Computed properties of In4P3As (P3m1)

The starting structure is that of InP (P6_3mc), with 1/4 of the P replaced by As in one ordered arrangement.

How was it computed?
PBEsol: plane-wave DFT (VASP), gave the structure
PBE0: hybrid DFT (PySCF), at the PBEsol geometry
SevenNet-l3i5: machine-learned potential, relaxed for itself

Computing times, on virtual CPUs of a shared server
Method | k-points | One run
PBEsol (VASP) | 8×8×2 | not given
r2SCAN+rVV10 (VASP) | 8×8×2 | not given
PBE0 (PySCF) | 4×4×1 | 2 h on 1 CPU
SevenNet-l3i5 | n/a | under 1 s on 1 CPU
One run is the wall time to compute the 8-atom cell from scratch, at fixed geometry with those k-points, plus any analysis of its bands, orbitals and charges, which differs between methods.

The formation energy's elemental references include orthorhombic P.

Where are the atoms?
The crystal is trigonal (P3m1). Its primitive cell in JSON:
{"lattice_angstrom": [[4.1842, 0.0, 0.0], [-2.0921, 3.6236, 0.0], [0.0, 0.0, 13.7461]], "species": ["P", "P", "P", "As", "In", "In", "In", "In"], "fractional": [[0.6667, 0.3333, 0.4342], [0.3333, 0.6667, 0.1877], [0.6667, 0.3333, 0.9411], [0.3333, 0.6667, 0.6863], [0.6667, 0.3333, 0.2484], [0.3333, 0.6667, 0.0018], [0.6667, 0.3333, 0.7557], [0.3333, 0.6667, 0.4947]]}

What does the calculation predict?
Property | PBEsol | PBE0 | SevenNet-l3i5
Band gap (eV) | 0.27 | 1.67 | n/a
Formation energy (eV/atom) | −0.192 | n/a | −0.221
Volume per atom (Å³) | 26.05 | n/a | 27.23
Bulk modulus (GPa) | 63 | n/a | 55

The PBEsol gap is so narrow that the bands may be crossed or inverted.

What is known of its stability?
At 0 K, PBEsol finds no imaginary vibration at the zone centre.